Relaxed structures: La2Se2HF

In La2Se2HF, every Se atom was replaced by S or Te. Each began in the structure of La2Se2HF, and the atoms and the lattice relaxed within its symmetry.

La2Se2HF (P-6m2), relaxed in HSE06 (our DFT code):
{"group": "P-6m2", "cell": {"a": 4.17, "c": 8.125}, "sites": [["F", "1c", "1/3", "2/3", 0], ["H", "1b", 0, 0, 0.5], ["La", "1a", 0, 0, 0], ["La", "1d", "1/3", "2/3", 0.5], ["Se", "2i", "2/3", "1/3", 0.2552]]}

La2Se2HF (P-6m2), relaxed in PBEsol (our DFT code):
{"group": "P-6m2", "cell": {"a": 4.135, "c": 7.996}, "sites": [["F", "1c", "1/3", "2/3", 0], ["H", "1b", 0, 0, 0.5], ["La", "1a", 0, 0, 0], ["La", "1d", "1/3", "2/3", 0.5], ["Se", "2i", "2/3", "1/3", 0.2559]]}

La2Se2HF (P-6m2), relaxed in LDA (VASP):
{"group": "P-6m2", "cell": {"a": 4.103, "c": 7.927}, "sites": [["F", "1c", "1/3", "2/3", 0], ["H", "1b", 0, 0, 0.5], ["La", "1a", 0, 0, 0], ["La", "1d", "1/3", "2/3", 0.5], ["Se", "2i", "2/3", "1/3", 0.2557]]}

La2Se2HF (P-6m2), relaxed in rSCAN (VASP):
{"group": "P-6m2", "cell": {"a": 4.174, "c": 8.138}, "sites": [["F", "1c", "1/3", "2/3", 0], ["H", "1b", 0, 0, 0.5], ["La", "1a", 0, 0, 0], ["La", "1d", "1/3", "2/3", 0.5], ["Se", "2i", "2/3", "1/3", 0.2547]]}

La2Se2HF (P-6m2), relaxed in BLYP (SIESTA):
{"group": "P-6m2", "cell": {"a": 4.266, "c": 8.36}, "sites": [["F", "1c", "1/3", "2/3", 0], ["H", "1b", 0, 0, 0.5], ["La", "1a", 0, 0, 0], ["La", "1d", "1/3", "2/3", 0.5], ["Se", "2i", "2/3", "1/3", 0.2541]]}

La2S2HF (P-6m2), relaxed in HSE06 (our DFT code):
{"group": "P-6m2", "cell": {"a": 4.114, "c": 7.685}, "sites": [["F", "1c", "1/3", "2/3", 0], ["H", "1b", 0, 0, 0.5], ["La", "1a", 0, 0, 0], ["La", "1d", "1/3", "2/3", 0.5], ["S", "2i", "2/3", "1/3", 0.2552]]}

La2S2HF (P-6m2), relaxed in PBEsol (our DFT code):
{"group": "P-6m2", "cell": {"a": 4.085, "c": 7.545}, "sites": [["F", "1c", "1/3", "2/3", 0], ["H", "1b", 0, 0, 0.5], ["La", "1a", 0, 0, 0], ["La", "1d", "1/3", "2/3", 0.5], ["S", "2i", "2/3", "1/3", 0.256]]}

La2S2HF (P-6m2), relaxed in rSCAN (VASP):
{"group": "P-6m2", "cell": {"a": 4.117, "c": 7.694}, "sites": [["F", "1c", "1/3", "2/3", 0], ["H", "1b", 0, 0, 0.5], ["La", "1a", 0, 0, 0], ["La", "1d", "1/3", "2/3", 0.5], ["S", "2i", "2/3", "1/3", 0.2548]]}

La2Te2HF (P-6m2), relaxed in PBEsol (our DFT code):
{"group": "P-6m2", "cell": {"a": 4.223, "c": 8.797}, "sites": [["F", "1c", "1/3", "2/3", 0], ["H", "1b", 0, 0, 0.5], ["La", "1a", 0, 0, 0], ["La", "1d", "1/3", "2/3", 0.5], ["Te", "2i", "2/3", "1/3", 0.2563]]}

La2Te2HF (P-6m2), relaxed in r2SCAN (our DFT code):
{"group": "P-6m2", "cell": {"a": 4.285, "c": 8.952}, "sites": [["F", "1c", "1/3", "2/3", 0], ["H", "1b", 0, 0, 0.5], ["La", "1a", 0, 0, 0], ["La", "1d", "1/3", "2/3", 0.5], ["Te", "2i", "2/3", "1/3", 0.2549]]}

La2Te2HF (P-6m2), relaxed in LDA (VASP):
{"group": "P-6m2", "cell": {"a": 4.188, "c": 8.73}, "sites": [["F", "1c", "1/3", "2/3", 0], ["H", "1b", 0, 0, 0.5], ["La", "1a", 0, 0, 0], ["La", "1d", "1/3", "2/3", 0.5], ["Te", "2i", "2/3", "1/3", 0.256]]}

La2Te2HF (P-6m2), relaxed in rSCAN (VASP):
{"group": "P-6m2", "cell": {"a": 4.277, "c": 8.948}, "sites": [["F", "1c", "1/3", "2/3", 0], ["H", "1b", 0, 0, 0.5], ["La", "1a", 0, 0, 0], ["La", "1d", "1/3", "2/3", 0.5], ["Te", "2i", "2/3", "1/3", 0.255]]}

La2Te2HF (P-6m2), relaxed in BLYP (SIESTA):
{"group": "P-6m2", "cell": {"a": 4.378, "c": 9.171}, "sites": [["F", "1c", "1/3", "2/3", 0], ["H", "1b", 0, 0, 0.5], ["La", "1a", 0, 0, 0], ["La", "1d", "1/3", "2/3", 0.5], ["Te", "2i", "2/3", "1/3", 0.2544]]}

La2S2HF (P-6m2), held on the lattice of La2Se2HF, relaxed in HSE06 (our DFT code):
{"group": "P-6m2", "cell": {"a": 4.17, "c": 8.125}, "sites": [["F", "1c", "1/3", "2/3", 0], ["H", "1b", 0, 0, 0.5], ["La", "1a", 0, 0, 0], ["La", "1d", "1/3", "2/3", 0.5], ["S", "2i", "2/3", "1/3", 0.2547]]}

La2S2HF (P-6m2), held on the lattice of La2Se2HF, relaxed in PBEsol (our DFT code):
{"group": "P-6m2", "cell": {"a": 4.135, "c": 7.996}, "sites": [["F", "1c", "1/3", "2/3", 0], ["H", "1b", 0, 0, 0.5], ["La", "1a", 0, 0, 0], ["La", "1d", "1/3", "2/3", 0.5], ["S", "2i", "2/3", "1/3", 0.2556]]}

La2S2HF (P-6m2), held on the lattice of La2Se2HF, relaxed in r2SCAN (our DFT code):
{"group": "P-6m2", "cell": {"a": 4.182, "c": 8.149}, "sites": [["F", "1c", "1/3", "2/3", 0], ["H", "1b", 0, 0, 0.5], ["La", "1a", 0, 0, 0], ["La", "1d", "1/3", "2/3", 0.5], ["S", "2i", "2/3", "1/3", 0.2542]]}

La2S2HF (P-6m2), held on the lattice of La2Se2HF, relaxed in rSCAN (VASP):
{"group": "P-6m2", "cell": {"a": 4.174, "c": 8.138}, "sites": [["F", "1c", "1/3", "2/3", 0], ["H", "1b", 0, 0, 0.5], ["La", "1a", 0, 0, 0], ["La", "1d", "1/3", "2/3", 0.5], ["S", "2i", "2/3", "1/3", 0.2542]]}
